Relaxed structures: Cs3Li2Br5

One point defect at a time was put into Cs3Li2Br5: Li vacancy; Br vacancy (14-fold site); Li interstitial. The perfect cell has 30 atoms. Its lattice was held, and the atoms relaxed.

Cs3Li2Br5 (Imm2), relaxed in HSE06:
{"group": "Imm2", "cell": {"a": 4.418, "b": 25.445, "c": 6.225}, "sites": [["Br", "2a", 0, 0, 0.998], ["Br", "4d", 0, 0.1182, 0.4934], ["Br", "4d", 0, 0.2389, 0.9249], ["Cs", "2b", 0, 0.5, 0.0002], ["Cs", "4d", 0, 0.3771, 0.504], ["Li", "4d", 0, 0.2158, 0.529]]}

Cs3Li2Br5 (Imm2), relaxed in PBEsol:
{"group": "Imm2", "cell": {"a": 4.345, "b": 25.136, "c": 5.965}, "sites": [["Br", "2a", 0, 0, 0.0074], ["Br", "4d", 0, 0.1174, 0.5105], ["Br", "4d", 0, 0.2342, 0.0524], ["Cs", "2b", 0, 0.5, 0.0064], ["Cs", "4d", 0, 0.3793, 0.5041], ["Li", "4d", 0, 0.2163, 0.4757]]}

A neutral Li vacancy in Cs3Li2Br5 (Imm2), 30-atom cell, spin-polarized, relaxed in HSE06:
29
Lattice="-4.4178 0 -6.225 8.8357 0 -6.225 -2.2089 -12.7225 -3.1125" pbc="T T T"
Br 4.422 -12.604 -12.43
Cs 2.182 -9.656 -12.441
Li 1.921 -5.371 -12.174
Br 2.275 -6.044 -9.783
Br -2.049 -6.053 -9.588
Br -4.372 -9.714 -9.502
Br 0.042 -9.713 -9.365
Br 4.429 -9.685 -9.431
Cs 4.453 -3.034 -9.436
Br 2.241 -0.036 -9.335
Cs -0.033 -3.083 -9.082
Li 0.126 -7.259 -8.98
Li 4.341 -7.277 -8.996
Br -5.034 -6.482 -7.228
Br 4.351 -6.753 -6.583
Cs -2.258 -9.5 -6.354
Br 0.223 -6.863 -6.417
Br -0.009 -12.711 -6.271
Br 6.532 -2.947 -6.26
Cs 2.279 -9.808 -6.243
Br 2.255 -3.053 -6.182
Cs -0.006 -0.023 -6.151
Cs 4.4 -0.039 -6.221
Br -2.236 -2.813 -6.147
Li 2.286 -5.512 -5.853
Li 0.232 -7.317 -3.84
Br -2.133 -6.184 -3.401
Cs -2.188 -12.676 -3.176
Cs 0.044 -3.124 -3.013

A neutral Li vacancy in Cs3Li2Br5 (Imm2), 30-atom cell, spin-polarized, relaxed in PBEsol (doubtful):
29
Lattice="-4.345 0 -5.9652 8.6894 0 -5.9649 -2.1725 -12.5681 -2.9826" pbc="T T T"
Cs 2.163 -9.522 -11.994
Li 2.04 -5.352 -11.732
Br 2.188 -5.909 -9.285
Br -2.007 -5.96 -9.178
Br -4.354 -9.623 -9.061
Br 0.033 -9.632 -8.955
Br 4.297 -9.637 -9.042
Cs 4.357 -3.041 -9.009
Br 2.197 -0.021 -8.96
Cs -2.139 -12.554 -8.871
Li 4.275 -7.192 -8.762
Cs -0.009 -3.027 -8.807
Li 0.111 -7.18 -8.618
Br -4.653 -6.464 -6.692
Br 4.35 -6.689 -6.312
Br 0.206 -6.754 -6.112
Br -4.353 -12.519 -5.995
Cs 2.22 -9.643 -5.951
Cs -2.279 -9.229 -6.035
Br 6.451 -2.904 -6.005
Cs 4.328 -0.025 -5.977
Br 2.213 -2.97 -5.94
Br -2.168 -2.783 -5.896
Li 2.272 -5.435 -5.701
Br -2.278 -6.088 -3.502
Li 0.083 -7.159 -3.411
Cs -2.188 -12.53 -3.063
Br 2.183 -0.033 -2.97
Cs 0.008 -3.211 -2.898

A neutral Li vacancy in Cs3Li2Br5 (Imm2), 30-atom cell, spin-polarized, relaxed in r2SCAN:
29
Lattice="-4.397 0 -6.1597 8.7941 0 -6.1597 -2.1985 -12.6605 -3.0799" pbc="T T T"
Cs 2.177 -9.615 -12.33
Li 1.942 -5.348 -12.048
Br 2.267 -6.011 -9.66
Br -2.04 -6.02 -9.482
Br -4.383 -9.673 -9.395
Br 0.031 -9.68 -9.268
Br 4.41 -9.652 -9.335
Cs 4.422 -3.02 -9.292
Br 2.225 -0.028 -9.239
Cs -0.022 -3.064 -9.026
Li 0.121 -7.223 -8.893
Li 4.349 -7.233 -8.931
Br -4.962 -6.461 -7.126
Br 4.346 -6.72 -6.511
Br 0.199 -6.802 -6.353
Cs -2.273 -9.438 -6.288
Br -0.012 -12.656 -6.184
Br -4.39 -12.573 -6.151
Cs 2.263 -9.743 -6.176
Br 6.512 -2.922 -6.176
Cs 4.383 -0.016 -6.154
Br 2.252 -3.017 -6.121
Br -2.217 -2.889 -6.066
Cs -0.01 -0.032 -6.101
Li 2.273 -5.48 -5.809
Li 0.203 -7.259 -3.767
Br -2.144 -6.099 -3.414
Cs -2.176 -12.641 -3.134
Cs 0.041 -3.115 -2.984

A neutral Br vacancy (14-fold site) in Cs3Li2Br5 (Imm2), 30-atom cell, spin-polarized, relaxed in HSE06:
29
Lattice="-4.4178 0 -6.225 8.8357 0 -6.225 -2.2089 -12.7225 -3.1125" pbc="T T T"
Cs 2.188 -9.553 -12.412
Cs 4.42 0 -12.436
Li 2.202 -5.479 -12.289
Br -2.202 -6.106 -9.82
Br 2.198 -6.104 -9.838
Br -4.41 -9.721 -9.359
Br -0.001 -9.716 -9.367
Br 4.411 -9.722 -9.383
Cs 4.397 -3.169 -9.3
Cs -0.001 -3.14 -9.3
Br 2.219 0 -9.342
Li 0.002 -7.24 -9.158
Li 4.411 -7.243 -9.176
Br -4.415 -6.618 -6.707
Br 0.007 -6.617 -6.707
Br 4.407 -6.618 -6.725
Br 2.208 -3.006 -6.254
Br 6.62 -3 -6.27
Cs -2.188 -9.558 -6.183
Cs 2.208 -9.583 -6.187
Br -2.201 -3.002 -6.246
Cs 0.017 0 -6.243
Cs 4.401 0 -6.182
Li -2.204 -5.479 -6.045
Li 2.211 -5.483 -6.045
Br -2.206 -6.105 -3.595
Cs 0.021 -3.164 -3.07
Br 2.2 0 -3.11
Li 0.005 -7.243 -2.933

A neutral Br vacancy (14-fold site) in Cs3Li2Br5 (Imm2), 30-atom cell, spin-polarized, relaxed in PBEsol:
29
Lattice="-4.345 0 -5.9652 8.6894 0 -5.9649 -2.1725 -12.5681 -2.9826" pbc="T T T"
Cs 2.145 -9.481 -11.949
Li 2.155 -5.431 -11.829
Br -2.159 -5.902 -9.26
Br 2.144 -5.914 -9.313
Br -4.334 -9.625 -8.983
Br -0.003 -9.619 -9.002
Br 4.337 -9.627 -9.028
Cs 4.317 -3.087 -8.966
Cs 0.002 -3.038 -8.967
Br 2.185 0 -8.993
Li -0.002 -7.14 -8.786
Li 4.328 -7.137 -8.847
Br -4.332 -6.66 -6.275
Br 0.013 -6.666 -6.278
Br 4.317 -6.654 -6.331
Cs -2.15 -9.504 -5.972
Cs 2.175 -9.53 -5.984
Br -2.162 -2.943 -6
Br 2.17 -2.949 -6.019
Br 6.51 -2.941 -6.045
Cs 0.018 0 -6.02
Cs 4.328 0 -5.979
Li -2.156 -5.428 -5.809
Li 2.171 -5.428 -5.804
Br -2.16 -5.908 -3.292
Cs 0.023 -3.064 -2.99
Br 2.162 0 -3.012
Li 0.016 -7.14 -2.826
Cs 0.005 0 -0.021

A neutral Br vacancy (14-fold site) in Cs3Li2Br5 (Imm2), 30-atom cell, spin-polarized, relaxed in r2SCAN:
29
Lattice="-4.397 0 -6.1597 8.7941 0 -6.1597 -2.1985 -12.6605 -3.0799" pbc="T T T"
Cs 2.18 -9.535 -12.302
Li 2.192 -5.462 -12.163
Br -2.191 -6.04 -9.67
Br 2.187 -6.044 -9.691
Br -4.391 -9.678 -9.275
Br -0.001 -9.678 -9.276
Br 4.393 -9.681 -9.287
Br 2.199 0 -9.258
Cs 0.001 -3.099 -9.224
Cs 4.378 -3.126 -9.223
Li 0.001 -7.199 -9.061
Li 4.39 -7.198 -9.083
Br -4.394 -6.622 -6.593
Br 0.008 -6.62 -6.59
Br 4.386 -6.616 -6.611
Br -2.193 -2.982 -6.195
Br 2.198 -2.982 -6.196
Br 6.592 -2.98 -6.207
Cs -4.393 0 -6.159
Cs 0.013 0 -6.187
Cs 2.2 -9.561 -6.145
Cs -2.182 -9.542 -6.14
Cs 4.383 0 -6.144
Li -2.193 -5.462 -5.987
Li 2.2 -5.461 -5.981
Br -2.196 -6.038 -3.513
Cs 0.016 -3.118 -3.06
Br 2.196 0 -3.09
Li 0.005 -7.198 -2.907

A neutral Li interstitial in Cs3Li2Br5 (Imm2), 30-atom cell, spin-polarized, relaxed in HSE06:
31
Lattice="-4.4178 0 -6.225 8.8357 0 -6.225 -2.2089 -12.7225 -3.1125" pbc="T T T"
Cs 2.248 -12.534 -15.479
Br 0.069 -12.525 -12.469
Br 4.414 -12.714 -12.373
Cs 2.233 -9.604 -12.322
Li 2.103 -5.487 -12.138
Br -2.184 -6.323 -9.704
Br 2.236 -6.228 -9.701
Cs -0.573 -3.169 -9.706
Cs 4.502 -3.005 -9.642
Br 4.463 -9.729 -9.403
Cs 2.222 -12.646 -9.277
Br 0.071 -9.757 -9.165
Br -4.452 -9.687 -9.212
Li 4.532 -7.304 -9.127
Li -0.042 -7.302 -9.041
Li 2.372 -5.601 -7.226
Br 2.191 -3.148 -7.137
Br 4.484 -6.758 -6.651
Br -4.531 -6.527 -6.64
Br 0.074 -6.521 -6.59
Br -2.014 -3.119 -6.304
Cs -2.2 -9.576 -6.196
Li -2.279 -5.593 -6.059
Cs 0.11 -0.107 -6.089
Br 0.015 -12.597 -6.044
Br 6.318 -3.021 -6.007
Cs 2.225 -9.572 -5.909
Li 0.359 -3.967 -5.749
Br -2.225 -6.074 -3.596
Li -0.009 -7.197 -2.879
Cs -0.225 -3.086 -2.355

A neutral Li interstitial in Cs3Li2Br5 (Imm2), 30-atom cell, spin-polarized, relaxed in PBEsol:
31
Lattice="-4.345 0 -5.9652 8.6894 0 -5.9649 -2.1725 -12.5681 -2.9826" pbc="T T T"
Cs 2.165 -12.42 -14.813
Br -0.038 -12.566 -11.929
Br 4.367 -12.55 -11.895
Cs 2.194 -9.63 -11.896
Li 2.205 -5.407 -11.708
Li -0.118 -7.071 -9.182
Br 2.27 -5.876 -9.137
Cs -0.088 -3.014 -9.065
Cs 2.147 -12.521 -8.955
Br -4.341 -9.592 -9.01
Br -0.035 -9.561 -9.013
Br 4.337 -9.61 -8.967
Cs 4.382 -2.927 -8.998
Cs -2.151 -12.539 -8.949
Li 4.454 -7.164 -8.756
Br -0.159 -6.553 -6.559
Li 2.365 -5.577 -6.519
Br -4.406 -6.734 -6.25
Br 2.097 -3.075 -6.183
Br 4.477 -6.797 -6.138
Cs -2.173 -9.565 -5.985
Cs 2.122 -9.543 -5.994
Br 6.397 -2.943 -5.906
Br -1.891 -3.054 -5.819
Li -2.363 -5.517 -5.746
Li 0.227 -4.453 -5.285
Br 1.928 -5.761 -3.61
Br -2.136 -5.828 -3.262
Br 2.178 -0.005 -2.983
Li -0.024 -7.134 -2.789
Cs 0.017 -2.818 -2.475

A neutral Li interstitial in Cs3Li2Br5 (Imm2), 30-atom cell, spin-polarized, relaxed in r2SCAN:
31
Lattice="-4.397 0 -6.1597 8.7941 0 -6.1597 -2.1985 -12.6605 -3.0799" pbc="T T T"
Cs 2.212 -12.524 -15.32
Br 4.391 -12.633 -12.252
Br 0.026 -12.533 -12.346
Cs 2.221 -9.589 -12.214
Li 2.105 -5.457 -12.037
Br -2.186 -6.243 -9.61
Br 2.231 -6.134 -9.579
Cs -0.516 -3.123 -9.577
Cs 4.497 -2.994 -9.536
Br 4.414 -9.696 -9.267
Cs 2.164 -12.615 -9.201
Br -4.433 -9.659 -9.152
Br 0.061 -9.701 -9.11
Li 4.497 -7.259 -9.03
Li -0.04 -7.243 -8.99
Li 2.372 -5.571 -7.086
Br 2.229 -3.114 -6.989
Br 4.467 -6.753 -6.535
Br -4.498 -6.536 -6.543
Br 0.066 -6.506 -6.513
Br -1.989 -3.076 -6.213
Cs -2.195 -9.529 -6.125
Cs 0.099 -0.08 -6.056
Br -0.001 -12.551 -6.008
Li -2.264 -5.557 -6
Br 6.278 -2.998 -5.99
Cs 2.208 -9.551 -5.918
Li 0.371 -3.961 -5.643
Br -2.212 -6.023 -3.521
Li -0.008 -7.167 -2.863
Cs -0.182 -3.025 -2.341
